Orthorhombic ScZnGaSi from first principles

This crystal was modelled from ScZnGaAl (Pmmm) by replacing Al by Si.

How was it computed?
The geometry is from r2SCAN (our DFT code, 500 eV cutoff) under symmetry constraints. Values from PBEsol (our DFT code) follow a separate relaxation.

Computing times, on virtual CPUs of a shared AMD EPYC server
Method | k-points | One run
r2SCAN (our DFT code) | 9×9×9 | 30 s on 1 CPU
PBEsol (our DFT code) | 9×9×9 | 20 s on 1 CPU
SCAN (GPAW) | 9×9×9 | not given
mBEEF (VASP) | 9×9×9 | not given
HSE06 (our DFT code) | 7×7×7 | 35 s on 2 CPUs
One run is the wall time to compute the 4-atom cell from scratch, at fixed geometry with those k-points, plus any analysis of its bands, orbitals and charges, which differs between methods.

The plasma energy is the unscreened one, from the bands' slopes on the Fermi surface, which was sampled on a fine grid of its own, and not on the k-mesh. It is not the plasmon's energy, which is shifted by transitions between bands. Among metals that have been measured, Drude fits to optical data mostly come within 10% of such values for simple and noble metals. They are up to about 40% lower for transition metals and their compounds, and lower still for strongly correlated ones. The mean over directions is a root mean square. The resistivity is only the part that phonons cause in a perfect, ordered crystal, by the Boltzmann equation with harmonic phonons and no thermal expansion. In tests, half of 74 compounds measured 1.1 to 2 times r2SCAN's value, or 1.2 to 2.1 times PBEsol's, in part from their defects. A quarter measured more, carbides often several times as much, and a few about a third less than was computed. The mean over directions is the inverse of the mean conductivity, and is near a polycrystal's value.

What does the calculation predict?
Method | Formation energy (eV/atom) | Volume per atom (Å³) | Resistivity from phonons at 300 K (mean over directions), in μΩ cm | Drude plasma energy (mean over directions), in eV
r2SCAN | −0.406 | 16.01 | 14.6 | 6.82
PBEsol | −0.464 | 15.65 | 13.1 | 6.77

It has no band gap in r2SCAN. It has none in HSE06 either.

What is known of its stability?
At 0 K, r2SCAN finds no imaginary vibration in a supercell of 108 atoms, though the machine-learned potential MACE-MPA-0 finds it unstable, with imaginary vibration in a supercell of 32 atoms (down to 42i cm⁻¹).

Where are the atoms?
The crystal is orthorhombic (Pmmm). Its primitive cell in extended XYZ format, in Å:
4
Lattice="4.1215 0 0 0 3.9226 0 0 0 3.9606" pbc="T T T"
Si 0 1.961 1.98
Sc 0 0 0
Zn 2.061 0 1.98
Ga 2.061 1.961 0